Relaxed structures: BaAu2

Films of BaAu2 with (11-20) faces were cut to different thicknesses. Each has the bulk's composition, and bare surfaces. The in-plane lattice was held at the bulk's, and all atoms relaxed.

BaAu2 (P6/mmm), relaxed in PBEsol (GPAW):
{"group": "P6/mmm", "cell": {"a": 4.816, "c": 4.109}, "sites": [["Au", "2d", "1/3", "2/3", 0.5], ["Ba", "1a", 0, 0, 0]]}

The (11-20) surface of BaAu2 (P6/mmm), 4.8 Å film, relaxed in PBEsol (GPAW):
6
Lattice="4.1091 0 0 0 8.3408 0 0 0 15.394" pbc="T T F"
Au 2.055 1.403 6.396
Au 2.055 6.938 6.396
Ba 0 4.17 6.895
Ba 0 0 8.499
Au 2.055 2.767 8.998
Au 2.055 5.573 8.998

The (11-20) surface of BaAu2 (P6/mmm), 7.2 Å film, relaxed in PBEsol (GPAW):
9
Lattice="4.1091 0 0 0 8.3408 0 0 0 17.7881" pbc="T T F"
Au 2.055 1.365 6.543
Au 2.055 6.976 6.543
Ba 0 4.17 6.663
Ba 0 0 8.894
Au 2.055 2.802 8.894
Au 2.055 5.539 8.894
Ba 0 4.17 11.125
Au 2.055 1.365 11.245
Au 2.055 6.976 11.245

The (11-20) surface of BaAu2 (P6/mmm), 9.6 Å film, relaxed in PBEsol (GPAW):
12
Lattice="4.1091 0 0 0 8.3408 0 0 0 20.1821" pbc="T T F"
Au 2.055 1.39 6.504
Au 2.055 6.951 6.504
Ba 0 4.17 6.69
Ba 0 0 8.803
Au 2.055 2.795 8.922
Au 2.055 5.546 8.922
Au 2.055 1.375 11.26
Au 2.055 6.965 11.26
Ba 0 4.17 11.379
Ba 0 0 13.492
Au 2.055 2.78 13.678
Au 2.055 5.561 13.678

The (11-20) surface of BaAu2 (P6/mmm), 12.0 Å film, relaxed in PBEsol (GPAW):
15
Lattice="4.1091 0 0 0 8.3408 0 0 0 22.5761" pbc="T T F"
Au 2.055 1.393 6.487
Au 2.055 6.948 6.487
Ba 0 4.17 6.685
Ba 0 0 8.788
Au 2.055 2.783 8.92
Au 2.055 5.558 8.92
Au 2.055 1.375 11.288
Ba 0 4.17 11.288
Au 2.055 6.966 11.288
Au 2.055 2.783 13.657
Au 2.055 5.558 13.657
Ba 0 0 13.788
Ba 0 4.17 15.891
Au 2.055 1.393 16.089
Au 2.055 6.948 16.089
